Relaxed structures: In5AlN6

One point defect at a time was put into In5AlN6: N vacancy (site 5 of 6); In vacancy (site 3 of 5); Al-on-In antisite (site 5 of 5). The perfect cell has 36 atoms. Its lattice was held, and the atoms relaxed.

In5AlN6 (P3m1), relaxed in PBEsol (VASP):
{"group": "P3m1", "cell": {"a": 3.464, "c": 16.91}, "sites": [["Al", "1c", "2/3", "1/3", 0.6693], ["In", "1b", "1/3", "2/3", 0.1671], ["In", "1b", "1/3", "2/3", 0.5107], ["In", "1b", "1/3", "2/3", 0.8237], ["In", "1c", "2/3", "1/3", 0.3388], ["In", "1c", "2/3", "1/3", 0.9954], ["N", "1b", "1/3", "2/3", 0.2946], ["N", "1b", "1/3", "2/3", 0.64], ["N", "1b", "1/3", "2/3", 0.9512], ["N", "1c", "2/3", "1/3", 0.1229], ["N", "1c", "2/3", "1/3", 0.4663], ["N", "1c", "2/3", "1/3", 0.78]]}

A neutral N vacancy (site 5 of 6) in In5AlN6 (P3m1), 36-atom cell, relaxed in PBEsol (VASP):
{"group": "P31m", "cell": {"a": 6.0, "c": 16.91}, "sites": [["Al", "3c", 0, 0.6691, 0.6698], ["In", "1a", 0, 0, 0.1694], ["In", "1a", 0, 0, 0.5101], ["In", "1a", 0, 0, 0.827], ["In", "2b", "1/3", "2/3", 0.1648], ["In", "2b", "1/3", "2/3", 0.5115], ["In", "2b", "1/3", "2/3", 0.8239], ["In", "3c", 0, 0.6647, 0.3386], ["In", "3c", 0, 0.6819, 0.9936], ["N", "1a", 0, 0, 0.2961], ["N", "1a", 0, 0, 0.6407], ["N", "2b", "1/3", "2/3", 0.2926], ["N", "2b", "1/3", "2/3", 0.642], ["N", "2b", "1/3", "2/3", 0.9516], ["N", "3c", 0, 0.6656, 0.4667], ["N", "3c", 0, 0.6694, 0.7815], ["N", "3c", 0, 0.6701, 0.1207]]}

A neutral In vacancy (site 3 of 5) in In5AlN6 (P3m1), 36-atom cell, spin-polarized, relaxed in PBEsol (VASP):
{"group": "P31m", "cell": {"a": 6.0, "c": 16.91}, "sites": [["Al", "3c", 0, 0.6668, 0.669], ["In", "1a", 0, 0, 0.1661], ["In", "1a", 0, 0, 0.8227], ["In", "2b", "1/3", "2/3", 0.1667], ["In", "2b", "1/3", "2/3", 0.5135], ["In", "2b", "1/3", "2/3", 0.8236], ["In", "3c", 0, 0.667, 0.9948], ["In", "3c", 0, 0.669, 0.3389], ["N", "1a", 0, 0, 0.2931], ["N", "1a", 0, 0, 0.6499], ["N", "1a", 0, 0, 0.9506], ["N", "2b", "1/3", "2/3", 0.2938], ["N", "2b", "1/3", "2/3", 0.6414], ["N", "2b", "1/3", "2/3", 0.951], ["N", "3c", 0, 0.6451, 0.4638], ["N", "3c", 0, 0.6656, 0.7803], ["N", "3c", 0, 0.6663, 0.1222]]}

A neutral Al-on-In antisite (site 5 of 5) in In5AlN6 (P3m1), 36-atom cell, relaxed in PBEsol (VASP):
{"group": "P31m", "cell": {"a": 6.0, "c": 16.91}, "sites": [["Al", "1a", 0, 0, 0.8238], ["Al", "3c", 0, 0.6746, 0.6737], ["In", "1a", 0, 0, 0.1672], ["In", "1a", 0, 0, 0.5104], ["In", "2b", "1/3", "2/3", 0.1638], ["In", "2b", "1/3", "2/3", 0.5142], ["In", "2b", "1/3", "2/3", 0.8228], ["In", "3c", 0, 0.6646, 0.3388], ["In", "3c", 0, 0.6729, 0.9911], ["N", "1a", 0, 0, 0.2954], ["N", "1a", 0, 0, 0.6398], ["N", "1a", 0, 0, 0.9379], ["N", "2b", "1/3", "2/3", 0.2927], ["N", "2b", "1/3", "2/3", 0.6453], ["N", "2b", "1/3", "2/3", 0.9502], ["N", "3c", 0, 0.6642, 0.4674], ["N", "3c", 0, 0.6696, 0.1197], ["N", "3c", 0, 0.6971, 0.7851]]}
